Relaxed structures from a DFT study of interstitial Cl in AlF3 (R-3c)

They can include metastable forms and reference structures, such as a clean host or a free molecule. Learned potentials proposed many of the starting structures, and made any amorphous part.

A periodic cell (Al16ClF48, charge -1), relaxed in r2SCAN:
65
Lattice="-4.884 -8.4593 0 -9.768 0 0 -4.884 -2.8198 -8.323" pbc="T T T"
Al -7.383 -7.025 -8.315
F -14.27 -9.89 -7.31
F -9.449 -9.895 -7.274
F -16.119 -8.108 -7.293
F -8.792 -7.467 -7.308
F -13.633 -7.378 -7.269
F -11.814 -5.633 -7.314
F -13.646 -3.888 -7.272
F -8.775 -3.896 -7.303
F -6.329 -3.26 -7.339
F -11.206 -3.182 -7.251
F -11.225 -8.056 -7.162
F -7.012 -5.715 -7.134
Al -14.675 -8.467 -6.279
Al -9.783 -8.472 -6.21
Al -12.22 -4.263 -6.241
Al -7.364 -4.243 -6.229
F -7.739 -2.783 -5.272
F -15.671 -9.551 -5.236
F -10.784 -9.54 -5.17
F -8.328 -8.862 -5.23
F -13.241 -8.807 -5.242
F -15.103 -7.064 -5.228
F -10.134 -7.061 -5.197
F -13.266 -5.329 -5.228
F -8.361 -5.295 -5.203
F -10.81 -4.641 -5.248
F -5.912 -4.553 -5.194
F -12.648 -2.864 -5.191
Al -4.915 -5.657 -4.179
Al -12.206 -1.45 -4.171
Al -7.363 -1.415 -4.174
Al -9.771 -5.635 -4.085
F -9.299 -3.962 -3.512
F -11.407 -6.098 -3.393
F -8.626 -6.859 -3.326
F -6.338 -5.992 -3.158
F -11.21 -2.508 -3.154
F -11.84 -8.484 -3.143
F -6.87 -8.526 -3.137
F -13.734 -6.749 -3.119
F -4.476 -4.249 -3.132
F -6.346 -2.511 -3.147
F -3.892 -1.778 -3.134
F -8.767 -1.708 -3.139
Al -7.315 -7.101 -2.111
Al -12.253 -7.047 -2.122
Al -9.756 -2.896 -2.1
Al -4.924 -2.836 -2.099
Cl -9.772 -5.398 -1.456
F -8.382 -8.131 -1.077
F -10.943 -7.626 -1.051
F -5.874 -7.526 -1.124
F -12.622 -5.584 -1.115
F -8.264 -3.145 -1.082
F -10.017 -1.366 -1.129
F -13.245 -8.04 -1.013
F -5.897 -3.888 -1.041
F -3.59 -3.164 -0.98
F -5.34 -1.448 -1.048
F -7.343 -5.764 -0.919
F -11.045 -3.35 -0.906
Al -7.316 -4.248 -0.001
Al -9.767 -0.032 -0.019
Al -4.92 -0.036 -0.015

A periodic cell (Al16ClF48, charge +1), relaxed in r2SCAN:
65
Lattice="-4.884 -8.4593 0 -9.768 0 0 -4.884 -2.8198 -8.323" pbc="T T T"
Al -9.835 -11.274 -8.313
F -9.353 -9.752 -7.373
F -8.769 -7.103 -7.387
F -6.883 -5.567 -7.367
F -14.289 -9.85 -7.305
F -11.177 -8.07 -7.268
F -13.664 -7.396 -7.271
F -11.854 -5.625 -7.291
F -8.808 -3.871 -7.269
F -11.24 -3.165 -7.3
F -16.15 -8.074 -7.243
F -13.704 -3.814 -7.22
F -6.397 -3.079 -7.246
Al -9.59 -8.251 -6.468
Al -7.388 -4.239 -6.258
Al -14.692 -8.458 -6.25
Al -12.24 -4.224 -6.239
F -8.188 -8.736 -5.371
F -15.616 -9.561 -5.163
F -13.245 -8.86 -5.201
F -15.071 -7.089 -5.165
F -10.178 -7.079 -5.211
F -13.277 -5.264 -5.188
F -8.389 -5.324 -5.223
F -5.995 -4.679 -5.234
F -10.809 -4.613 -5.217
F -12.542 -2.805 -5.185
F -5.151 -2.523 -5.202
F -7.83 -2.853 -5.109
Cl -10.55 -9.516 -4.887
Al -17.063 -9.862 -4.153
Al -4.942 -5.649 -4.156
Al -9.802 -5.616 -4.14
Al -7.686 -1.495 -3.971
F -4.582 -4.189 -3.156
F -11.976 -8.473 -3.102
F -6.954 -8.447 -3.133
F -13.701 -6.66 -3.074
F -8.81 -6.694 -3.109
F -11.242 -6.002 -3.121
F -6.374 -5.975 -3.114
F -9.385 -4.177 -3.142
F -3.898 -1.744 -3.135
F -11.302 -2.51 -3.033
F -6.536 -2.492 -2.961
F -9.059 -1.641 -3.006
Al -7.372 -7.041 -2.073
Al -4.921 -2.825 -2.057
Al -12.284 -7.022 -2.042
Al -9.877 -2.852 -2.001
F -10.837 -7.404 -1.06
F -5.939 -7.406 -1.051
F -3.404 -3.146 -1.144
F -13.283 -8.132 -1.023
F -8.382 -8.112 -1.044
F -12.681 -5.627 -0.989
F -7.772 -5.632 -1.02
F -10.738 -4.026 -1.033
F -5.894 -3.899 -1.001
F -8.378 -3.148 -1.049
F -5.322 -1.413 -1.044
F -10.29 -1.472 -0.914
Al -9.812 -8.451 -0.006
Al -12.177 -4.171 -0.049
Al -7.367 -4.214 -0.004

A periodic cell (Al38ClF114, charge +2, atomic moments summing to 0.9 μB), relaxed in r2SCAN:
153
Lattice="0 0 -12.4844 7.326 9.8692 4.1615 12.21 -1.4099 -4.1615" pbc="T T T"
F 12.593 -0.106 -15.584
Al 12.174 1.324 -14.605
F 13.634 1.091 -13.571
F 11.764 2.762 -13.568
F 6.313 0.346 -13.524
F 11.193 0.292 -13.528
F 8.772 1.08 -13.531
F 13.691 4.505 -13.31
F 16.184 5.401 -13.265
Al 4.882 0.038 -12.461
Al 9.763 -0.003 -12.485
Al 12.124 4.091 -12.506
Al 14.662 5.654 -12.386
F 10.803 -1.069 -11.464
F 8.308 -0.315 -11.501
F 10.194 1.431 -11.456
F 3.465 3.054 -11.506
F 13.01 5.702 -11.452
F 18.021 8.019 -11.494
F 3.431 -0.296 -11.45
F 5.35 1.422 -11.428
F 8.338 3.181 -11.424
F 5.887 3.93 -11.431
F 10.774 3.944 -11.406
F 15.443 4.18 -11.446
F 15.53 7.048 -11.442
F 13.126 3.145 -11.348
Al 4.901 2.833 -10.411
Al 9.76 2.811 -10.377
Al 14.588 2.797 -10.326
Al 17.17 6.991 -10.312
Al 12.229 7.133 -10.333
F 2.017 0.027 -9.382
F 6.926 0.015 -9.359
F 11.791 0.007 -9.382
F 3.887 1.802 -9.358
F 6.329 2.522 -9.354
F 11.211 2.477 -9.358
F 9.352 4.234 -9.359
F 6.384 5.979 -9.398
F 11.244 5.96 -9.422
F 8.791 6.716 -9.408
F 16.644 8.435 -9.408
F 8.767 1.746 -9.343
F 13.653 1.71 -9.317
F 14.21 4.237 -9.315
F 4.462 4.291 -9.341
F 16.105 5.95 -9.309
F 13.665 6.738 -9.32
F 11.757 8.487 -9.326
Al 2.443 1.458 -8.364
Al 7.331 1.425 -8.314
Al 12.196 1.391 -8.295
Al 5.071 5.617 -8.314
Al 9.78 5.647 -8.336
Al 14.653 5.646 -8.252
Al 7.311 9.82 -8.343
F 8.332 0.332 -7.261
F 13.206 0.267 -7.309
F 3.429 0.402 -7.3
F 5.884 1.1 -7.309
F 1.024 1.159 -7.31
F 7.761 2.821 -7.257
F 12.644 2.807 -7.263
F 2.851 2.945 -7.337
F 10.788 4.571 -7.306
F 8.326 5.3 -7.301
F 10.204 7.065 -7.319
F 15.079 7.065 -7.258
F 8.304 8.752 -7.289
F 13.208 8.809 -7.268
F 10.771 1.117 -7.249
F 5.867 4.51 -7.235
F 15.667 4.589 -7.23
F 13.228 5.295 -7.246
F 5.401 6.951 -7.15
Al 0.081 0.048 -6.291
Al 4.858 0.042 -6.295
Al 9.762 8.476 -6.263
Al 14.663 8.496 -6.251
Al 9.772 0.029 -6.226
Al 7.367 4.226 -6.205
Al 12.193 4.222 -6.23
F 16.227 8.235 -5.351
F 14.204 1.348 -5.309
F 11.177 -0.356 -5.175
F 6.309 -0.261 -5.238
F 4.459 1.447 -5.237
F 9.312 1.406 -5.18
F 6.333 3.182 -5.165
F 11.19 3.152 -5.193
F 3.884 3.94 -5.246
F 8.788 3.908 -5.177
F 13.625 3.862 -5.155
F 6.934 5.656 -5.202
F 11.766 5.669 -5.248
F 16.768 5.755 -5.232
F 8.797 7.382 -5.206
F 13.685 7.404 -5.168
F 18.686 7.4 -5.237
F 11.209 8.16 -5.239
F 6.376 8.153 -5.147
Al 17.246 7.221 -4.284
Al 14.601 2.651 -4.239
Al 4.886 2.827 -4.163
Al 12.172 7.084 -4.202
Al 9.769 2.814 -4.139
Al 7.389 7.046 -4.136
F 15.621 7.254 -3.287
F 13.148 2.313 -3.236
F 3.44 2.448 -3.165
Cl 15.096 5.565 -3.151
F 17.618 8.557 -3.163
F 2.933 -0.054 -3.129
F 7.813 -0.011 -3.083
F 5.906 1.737 -3.129
F 10.732 1.688 -3.121
F 8.325 2.497 -3.108
F 5.258 4.223 -3.089
F 10.232 4.206 -3.083
F 12.991 5.929 -3.088
F 8.355 5.956 -3.102
F 5.932 6.706 -3.122
F 10.744 6.73 -3.14
F 7.828 8.485 -3.141
F 12.617 8.487 -3.146
F 14.903 3.836 -2.877
Al 2.447 1.336 -2.131
Al 7.327 1.436 -2.055
Al 9.796 5.628 -2.078
Al 4.905 5.663 -2.068
F 1.427 0.296 -1.058
F 3.875 1.081 -1.052
F 11.248 8.806 -1.069
F 8.844 9.569 -1.082
F 6.896 2.831 -1.02
F 8.787 4.567 -1.022
F 3.844 4.664 -0.961
F 6.317 5.303 -1.036
F 11.252 5.29 -0.994
F 9.389 7.037 -1.039
F 16.072 8.77 -1.011
F 14.173 7.064 -0.854
Al 7.337 4.237 0.002
Al 9.819 8.454 -0.044
Al 14.596 8.619 -0.025
F 7.737 5.678 1
F 10.892 7.352 0.985
F 5.855 7.482 1.036
F 8.381 8.136 1.001
F 13.263 8.217 1.121
Al 7.365 7.084 2.026
F 6.895 8.437 3.092

A periodic cell (Al16ClF48, atomic moments summing to 0.8 μB), relaxed in r2SCAN:
65
Lattice="-4.884 -8.4593 0 -9.768 0 0 -4.884 -2.8198 -8.323" pbc="T T T"
Al -14.659 -11.277 -8.321
Al -7.333 -7.047 -8.322
F -8.857 -7.451 -7.421
F -14.234 -9.887 -7.264
F -9.394 -9.864 -7.327
F -16.034 -8.126 -7.327
F -11.251 -8.129 -7.261
F -13.64 -7.403 -7.334
F -11.788 -5.643 -7.279
F -6.958 -5.567 -7.345
F -13.644 -3.879 -7.256
F -8.765 -3.869 -7.286
F -11.208 -3.156 -7.282
F -6.303 -3.133 -7.295
Al -14.607 -8.466 -6.251
Al -9.815 -8.469 -6.267
Al -7.314 -4.16 -6.267
Al -12.199 -4.239 -6.242
F -8.439 -9.113 -5.262
F -15.672 -9.478 -5.17
F -10.783 -9.514 -5.184
F -13.18 -8.842 -5.228
Cl -7.483 -7.051 -5.191
F -14.724 -7.047 -5.191
F -10.212 -7.049 -5.194
F -13.181 -5.256 -5.157
F -10.786 -4.585 -5.197
F -5.905 -4.621 -5.214
F -7.683 -2.754 -5.235
F -8.44 -4.984 -5.125
F -12.568 -2.882 -5.149
Al -12.199 -9.858 -4.14
Al -14.606 -5.63 -4.13
Al -9.814 -5.632 -4.117
Al -12.197 -1.478 -4.117
F -11.788 -8.455 -3.103
F -11.254 -5.969 -3.127
F -6.262 -5.972 -3.052
F -9.392 -4.237 -3.055
F -4.465 -4.211 -3.117
F -11.187 -2.504 -3.087
F -6.322 -2.482 -3.101
F -8.76 -1.76 -3.125
F -3.881 -1.773 -3.1
F -6.955 -8.533 -3.035
F -13.641 -6.693 -3.045
F -8.852 -6.65 -2.966
Al -12.204 -7.053 -2.056
Al -7.331 -7.052 -2.06
Al -4.891 -2.82 -2.061
Al -9.754 -2.818 -2.05
F -5.885 -7.411 -1.054
F -3.444 -3.164 -1.058
F -13.189 -8.138 -1.016
F -8.329 -8.116 -1.003
F -10.766 -7.384 -1.037
F -12.601 -5.641 -1.033
F -7.714 -5.636 -1.028
F -10.768 -3.865 -1
F -5.878 -3.891 -1.018
F -8.306 -3.138 -1.041
F -10.173 -1.409 -1.031
F -5.313 -1.409 -1.03
Al -7.321 -4.224 -0.003
Al -9.754 -0.003 -0.01

A periodic cell (Al16ClF48, charge +3), relaxed in HSE06:
65
Lattice="-4.884 -8.4593 0 -9.768 0 0 -4.884 -2.8198 -8.323" pbc="T T T"
Al -9.759 -5.629 -8.219
F -14.109 -9.844 -7.383
F -16.112 -8.233 -7.385
F -13.697 -7.256 -7.396
F -9.431 -9.817 -7.337
F -8.986 -7.116 -7.338
F -11.446 -5.58 -7.332
F -8.893 -4.223 -7.313
F -13.565 -3.854 -7.306
F -6.341 -3.277 -7.324
F -11.319 -8.119 -7.231
F -6.842 -5.765 -7.186
F -11.147 -3.052 -7.206
Al -14.622 -8.419 -6.417
Al -9.841 -8.476 -6.247
Al -7.268 -4.305 -6.2
Al -12.199 -4.158 -6.212
F -8.242 -8.75 -5.408
F -13.192 -8.625 -5.368
F -15.163 -7.097 -5.357
F -15.466 -9.571 -5.337
F -13.24 -5.281 -5.252
F -7.739 -2.799 -5.278
F -10.794 -9.59 -5.203
F -10.199 -7.083 -5.195
F -8.34 -5.303 -5.175
F -10.8 -4.564 -5.189
F -12.621 -2.725 -5.181
F -5.863 -4.561 -5.147
Al -16.878 -9.722 -4.389
Al -12.355 -9.729 -4.361
Al -14.699 -5.821 -4.261
Al -9.793 -5.659 -4.135
F -4.3 -1.179 -3.284
F -6.935 -8.473 -3.214
F -13.668 -6.851 -3.245
F -6.367 -6.105 -3.219
F -11.267 -6 -3.168
Cl -4.535 -2.809 -3.173
F -11.262 -2.384 -3.166
F -8.714 -1.788 -3.235
F -11.811 -8.553 -3.148
F -8.817 -6.75 -3.11
F -9.383 -4.222 -3.149
F -6.112 -2.719 -3.092
F -4.579 -4.558 -2.977
Al -12.27 -7.056 -2.139
Al -7.363 -7.107 -2.12
Al -9.741 -2.797 -2.147
F -8.382 -8.213 -1.071
F -13.242 -8.07 -1.054
F -5.959 -7.458 -1.073
F -10.828 -7.34 -1.102
F -7.777 -5.695 -1.097
F -12.678 -5.57 -1.097
F -10.717 -3.874 -1.099
F -8.236 -3.156 -1.13
F -10.113 -1.428 -1.086
F -5.814 -3.953 -0.866
F -5.409 -1.428 -0.868
F -3.38 -3.039 -0.834
Al -9.843 -8.328 -0.072
Al -7.39 -4.329 -0.099
Al -12.067 -4.249 -0.072
Al -14.667 -8.468 -0.035

A periodic cell (Al16ClF48, charge +1), relaxed in HSE06:
65
Lattice="-4.884 -8.4593 0 -9.768 0 0 -4.884 -2.8198 -8.323" pbc="T T T"
Al -9.754 -11.25 -8.31
Al -12.208 -7.059 -8.295
Al -9.803 -2.821 -8.3
F -6.897 -5.603 -7.358
F -14.247 -9.851 -7.302
F -9.294 -9.861 -7.314
F -16.051 -8.063 -7.294
F -11.163 -8.121 -7.325
F -8.735 -7.395 -7.285
F -11.771 -5.613 -7.325
F -13.632 -3.873 -7.294
F -8.777 -3.855 -7.262
F -11.22 -3.107 -7.271
F -6.302 -3.134 -7.264
F -13.614 -7.363 -7.229
Al -9.754 -8.488 -6.286
Al -12.191 -4.201 -6.278
Al -7.336 -4.233 -6.291
Al -14.652 -8.45 -6.246
F -8.453 -5.41 -5.392
F -10.788 -9.556 -5.279
F -13.156 -5.31 -5.263
F -5.894 -4.65 -5.256
F -15.681 -9.505 -5.225
F -13.237 -8.821 -5.208
F -8.355 -8.795 -5.203
F -10.295 -7.131 -5.243
F -10.783 -4.595 -5.219
F -12.617 -2.825 -5.184
F -7.726 -2.843 -5.187
F -15.052 -7.05 -5.147
Al -9.826 -5.774 -4.278
Al -12.185 -9.826 -4.19
Al -7.325 -9.844 -4.181
Al -14.526 -5.605 -4.241
F -9.326 -4.079 -3.272
F -11.789 -8.383 -3.187
F -6.884 -8.393 -3.15
F -4.477 -4.164 -3.2
F -8.84 -6.849 -3.131
F -13.603 -6.634 -3.131
F -11.155 -5.928 -3.113
Cl -7.554 -4.634 -3.13
F -11.158 -2.409 -3.132
F -6.221 -2.311 -3.13
F -8.695 -1.728 -3.063
F -3.809 -1.711 -3.076
F -6.196 -5.885 -2.989
Al -12.19 -7.035 -2.082
Al -4.861 -2.775 -2.072
Al -7.417 -7.169 -1.983
Al -9.801 -2.696 -2.025
F -13.234 -8.106 -1.079
F -10.767 -7.402 -1.06
F -10.791 -3.872 -1.117
F -5.923 -3.885 -1.076
F -3.463 -3.184 -1.057
F -8.358 -8.253 -1.021
F -5.917 -7.407 -1.043
F -12.601 -5.641 -1.04
F -8.405 -3.2 -1.01
F -10.23 -1.361 -1.001
F -5.325 -1.431 -0.983
F -7.787 -5.798 -0.871
Al -12.202 -4.224 -0.018

A periodic cell (Al16ClF48, net moment 1 μB), relaxed in HSE06:
65
Lattice="-4.884 -8.4593 0 -9.768 0 0 -4.884 -2.8198 -8.323" pbc="T T T"
Al -14.654 -11.273 -8.32
Al -9.759 -11.267 -8.315
F -14.234 -9.861 -7.3
F -9.327 -9.854 -7.305
F -16.082 -8.116 -7.294
F -11.178 -8.084 -7.29
F -13.629 -7.396 -7.264
F -8.749 -7.387 -7.287
F -11.817 -5.621 -7.318
F -6.915 -5.63 -7.324
F -13.627 -3.864 -7.292
F -8.738 -3.851 -7.295
F -6.287 -3.173 -7.269
F -11.199 -3.133 -7.281
Al -14.656 -8.466 -6.26
Al -9.762 -8.456 -6.266
Al -12.205 -4.216 -6.271
Al -7.326 -4.236 -6.264
F -8.436 -5.343 -5.355
F -10.798 -9.512 -5.276
F -5.862 -4.659 -5.288
F -10.8 -4.622 -5.268
F -7.716 -2.773 -5.268
F -15.67 -9.525 -5.219
F -13.243 -8.803 -5.205
F -8.346 -8.807 -5.218
F -15.045 -7.065 -5.226
F -10.212 -7.087 -5.199
F -13.2 -5.29 -5.235
F -12.611 -2.827 -5.194
Al -7.33 -9.854 -4.179
Al -12.195 -9.827 -4.192
Al -14.589 -5.662 -4.205
Al -9.796 -5.673 -4.206
F -11.82 -8.405 -3.168
F -13.552 -6.673 -3.173
F -9.66 -4.162 -3.2
F -4.522 -4.212 -3.154
F -6.935 -8.457 -3.136
F -8.766 -6.722 -3.131
F -6.103 -6.218 -3.066
F -11.184 -6.003 -3.127
Cl -7.403 -4.365 -3.132
F -11.216 -2.382 -3.088
F -6.146 -2.179 -3.129
F -8.714 -1.791 -3.109
F -3.815 -1.749 -3.096
Al -7.342 -7.091 -2.057
Al -12.196 -7.044 -2.083
Al -9.82 -2.776 -2.058
Al -4.857 -2.786 -2.071
F -8.359 -8.157 -1.064
F -13.236 -8.105 -1.068
F -3.445 -3.181 -1.061
F -10.781 -7.401 -1.046
F -5.928 -7.436 -0.998
F -12.625 -5.643 -1.044
F -10.804 -3.874 -1.038
F -5.87 -3.841 -0.996
F -8.43 -3.178 -0.977
F -10.191 -1.387 -1.027
F -5.282 -1.418 -0.985
F -7.735 -5.75 -0.908
Al -7.332 -4.234 0.001
Al -2.446 -4.235 -0.004

A periodic cell (Al16ClF48, charge -1), relaxed in HSE06:
65
Lattice="-4.884 -8.4593 0 -9.768 0 0 -4.884 -2.8198 -8.323" pbc="T T T"
Al -9.786 -2.837 -8.304
F -6.954 -5.569 -7.561
F -6.273 -3.304 -7.496
F -14.434 -9.786 -7.389
F -8.868 -7.507 -7.409
F -9.421 -9.951 -7.308
F -11.273 -8.184 -7.29
F -13.687 -7.384 -7.314
F -11.815 -5.687 -7.316
F -13.618 -3.941 -7.343
F -11.232 -3.198 -7.283
F -16.157 -8.042 -7.238
F -8.828 -3.852 -7.172
Al -9.831 -8.527 -6.266
Al -12.229 -4.286 -6.259
Al -14.708 -8.43 -6.249
Al -7.298 -3.948 -6.194
F -7.62 -2.11 -6.111
F -5.709 -4.556 -5.449
F -8.359 -8.85 -5.271
Cl -8.114 -5.886 -5.326
F -15.718 -9.537 -5.228
F -13.347 -8.692 -5.151
F -10.399 -7.189 -5.169
F -15.13 -7.032 -5.208
F -13.193 -5.354 -5.187
F -10.794 -4.655 -5.232
F -12.653 -2.871 -5.224
F -10.678 -9.587 -5.095
F -7.546 -3.457 -4.449
Al -7.399 -1.564 -4.329
Al -4.946 -5.62 -4.214
Al -2.486 -1.44 -4.196
Al -9.902 -5.786 -4.121
F -8.852 -1.832 -3.254
F -11.96 -8.465 -3.23
F -6.977 -8.472 -3.162
F -4.616 -4.176 -3.228
F -11.25 -2.517 -3.166
F -13.742 -6.645 -3.084
F -11.335 -6.005 -3.139
F -6.375 -5.987 -3.131
F -9.468 -4.355 -3.133
F -3.883 -1.763 -3.13
F -8.937 -6.832 -2.958
F -6.332 -2.244 -2.946
Al -9.797 -2.895 -2.156
Al -12.277 -7.125 -2.133
Al -7.37 -7.087 -2.088
Al -4.933 -2.819 -2.093
F -3.492 -3.315 -1.19
F -10.138 -1.456 -1.16
F -13.229 -8.18 -1.073
F -10.816 -7.55 -1.141
F -5.886 -7.436 -1.125
F -10.801 -3.961 -1.115
F -5.936 -3.927 -1.062
F -8.36 -3.231 -1.113
F -8.31 -8.151 -0.965
F -12.587 -5.743 -1.012
F -7.767 -5.686 -1.043
F -5.201 -1.493 -0.924
Al -9.756 -0.066 -0.084
Al -7.361 -4.27 -0.026
Al -2.48 -4.236 -0.043

A periodic cell (Al16ClF48, charge +5), relaxed in HSE06:
65
Lattice="-4.884 -8.4593 0 -9.768 0 0 -4.884 -2.8198 -8.323" pbc="T T T"
Al -9.778 -11.259 -8.31
Al -9.67 -5.685 -8.253
F -14.052 -9.873 -7.405
F -16.067 -8.245 -7.426
F -13.67 -7.212 -7.431
F -8.971 -7.129 -7.354
F -8.853 -4.235 -7.351
F -11.336 -8.192 -7.258
F -11.365 -5.692 -7.342
F -6.301 -3.301 -7.283
F -9.39 -9.829 -7.23
F -6.849 -5.79 -7.218
F -13.524 -3.805 -7.203
F -11.131 -3.145 -7.161
Al -14.572 -8.428 -6.502
Al -9.891 -8.439 -6.258
Al -12.122 -4.409 -6.343
Al -7.263 -4.326 -6.199
F -15.449 -9.662 -5.439
F -8.261 -8.703 -5.364
F -13.218 -8.575 -5.379
F -13.239 -5.41 -5.368
F -15.253 -7.226 -5.292
F -10.874 -9.489 -5.19
F -10.206 -7.038 -5.219
F -8.378 -5.272 -5.193
F -7.686 -2.816 -5.21
F -5.87 -4.674 -5.147
F -10.894 -4.532 -5.103
F -4.344 -2.758 -4.75
Al -12.438 -9.705 -4.37
Al -16.728 -9.272 -4.444
Al -14.674 -5.889 -4.284
Al -9.77 -5.651 -4.107
F -12.115 -2.345 -3.684
F -9.386 -9.561 -3.261
F -8.892 -1.764 -3.29
F -13.62 -6.822 -3.24
F -8.675 -6.76 -3.188
F -4.166 -4.377 -3.208
Cl -4.349 -2.671 -3.219
F -11.884 -8.642 -3.081
F -6.673 -8.394 -3.061
F -11.18 -6.072 -3.116
F -6.219 -5.979 -3.073
F -9.366 -4.178 -3.123
F -5.881 -2.863 -3.104
Al -12.247 -7.085 -2.101
Al -7.312 -7.031 -2.045
Al -9.49 -2.824 -1.996
F -8.37 -8.218 -1.119
F -10.829 -7.415 -1.057
F -12.639 -5.57 -1.114
F -7.867 -5.638 -1.117
F -10.663 -3.821 -1.14
F -8.021 -3.072 -1.097
F -10.079 -1.43 -1.09
F -13.264 -8.054 -1.013
F -5.973 -7.369 -0.927
F -5.727 -4.035 -0.893
F -3.346 -3.065 -0.93
F -5.378 -1.495 -0.878
Al -9.801 -8.383 -0.061
Al -7.307 -4.372 -0.097
Al -12.008 -4.258 -0.121

A periodic cell (Al16ClF48, charge +4, net moment 1 μB), relaxed in HSE06:
65
Lattice="-4.884 -8.4593 0 -9.768 0 0 -4.884 -2.8198 -8.323" pbc="T T T"
Al -9.798 -5.622 -8.15
F -14.084 -9.843 -7.418
F -16.132 -8.254 -7.407
F -13.72 -7.238 -7.434
F -9.431 -9.811 -7.325
F -8.97 -7.103 -7.35
F -11.466 -5.587 -7.311
F -8.906 -4.216 -7.308
F -13.571 -3.851 -7.294
F -6.343 -3.27 -7.312
F -11.323 -8.119 -7.23
F -6.869 -5.747 -7.223
F -11.163 -3.042 -7.185
Al -14.621 -8.426 -6.48
Al -9.851 -8.484 -6.237
Al -7.269 -4.29 -6.195
Al -12.213 -4.17 -6.211
F -15.422 -9.615 -5.389
F -13.197 -8.573 -5.406
F -15.222 -7.14 -5.393
F -8.263 -8.79 -5.349
F -13.259 -5.305 -5.255
F -7.728 -2.785 -5.258
F -10.793 -9.588 -5.159
F -10.189 -7.074 -5.21
F -8.335 -5.29 -5.179
F -10.821 -4.555 -5.18
F -5.851 -4.567 -5.127
F -12.699 -2.742 -5.111
Al -16.805 -9.719 -4.423
Al -12.403 -9.686 -4.389
Al -14.714 -5.888 -4.324
Al -9.789 -5.652 -4.134
F -13.674 -6.824 -3.254
F -8.743 -1.763 -3.254
F -6.933 -8.473 -3.233
F -6.304 -6.07 -3.187
F -11.259 -6.009 -3.168
F -11.276 -2.378 -3.173
F -11.832 -8.557 -3.149
F -8.791 -6.743 -3.131
F -9.384 -4.214 -3.15
F -5.935 -2.837 -3.083
Cl -4.4 -2.817 -3.072
F -4.39 -1.226 -3.143
F -4.41 -4.47 -2.974
Al -12.271 -7.054 -2.138
Al -7.358 -7.109 -2.123
Al -9.726 -2.793 -2.141
F -8.209 -3.153 -1.156
F -8.404 -8.235 -1.102
F -13.255 -8.054 -1.056
F -5.97 -7.464 -1.069
F -10.841 -7.341 -1.097
F -7.78 -5.701 -1.108
F -12.699 -5.547 -1.12
F -10.739 -3.86 -1.111
F -10.109 -1.428 -1.081
F -5.799 -3.954 -0.857
F -3.435 -3.005 -0.88
F -5.444 -1.444 -0.847
Al -9.855 -8.332 -0.073
Al -12.076 -4.253 -0.079
Al -7.393 -4.34 -0.113
Al -4.903 -8.465 -0.03

A periodic cell (Al16ClF48, charge +5), relaxed in DD-RSH-CAM:
65
Lattice="-4.884 -8.4593 0 -9.768 0 0 -4.884 -2.8198 -8.323" pbc="T T T"
Al -19.521 -11.261 -8.317
Al -9.645 -5.687 -8.187
F -13.618 -7.278 -7.454
F -14.145 -9.864 -7.428
F -16.028 -8.17 -7.445
F -9.01 -7.136 -7.323
F -11.37 -5.664 -7.336
F -8.808 -4.249 -7.345
F -6.219 -3.408 -7.288
F -9.501 -9.821 -7.248
F -11.317 -8.124 -7.217
F -6.906 -5.809 -7.189
F -13.427 -3.723 -7.239
F -11.053 -3.191 -7.134
Al -14.573 -8.417 -6.52
Al -9.894 -8.428 -6.252
Al -12.097 -4.392 -6.345
Al -7.255 -4.336 -6.204
F -15.508 -9.541 -5.45
F -8.322 -8.782 -5.388
F -13.249 -8.667 -5.423
F -15.113 -7.163 -5.362
F -13.274 -5.247 -5.347
F -7.596 -2.797 -5.259
F -10.876 -9.433 -5.166
F -10.124 -7.042 -5.197
F -8.403 -5.192 -5.177
F -5.928 -4.72 -5.118
F -10.902 -4.609 -5.115
F -4.455 -2.792 -4.647
Al -16.808 -9.328 -4.468
Al -12.428 -9.706 -4.399
Al -14.664 -5.877 -4.306
Al -9.756 -5.65 -4.108
F -12.169 -2.376 -3.785
F -13.536 -6.694 -3.286
F -8.79 -1.865 -3.309
F -4.563 -1.171 -3.251
F -8.631 -6.668 -3.173
F -4.375 -4.335 -3.154
Cl -4.452 -2.694 -3.175
F -11.975 -8.614 -3.117
F -6.821 -8.429 -3.103
F -11.106 -6.141 -3.105
F -6.162 -6.118 -3.099
F -9.438 -4.194 -3.099
F -5.925 -2.816 -2.999
Al -12.241 -7.06 -2.122
Al -7.307 -7.058 -2.06
Al -9.444 -2.838 -2
F -8.436 -8.154 -1.13
F -10.903 -7.513 -1.058
F -7.716 -5.665 -1.108
F -12.522 -5.528 -1.144
F -10.657 -3.713 -1.111
F -8.019 -3.165 -1.109
F -9.913 -1.42 -1.107
F -13.327 -7.914 -1.044
F -6.027 -7.521 -0.957
F -3.36 -3.11 -0.874
F -5.717 -3.988 -0.832
F -5.314 -1.513 -0.828
Al -9.819 -8.381 -0.07
Al -7.274 -4.386 -0.089
Al -11.97 -4.226 -0.132
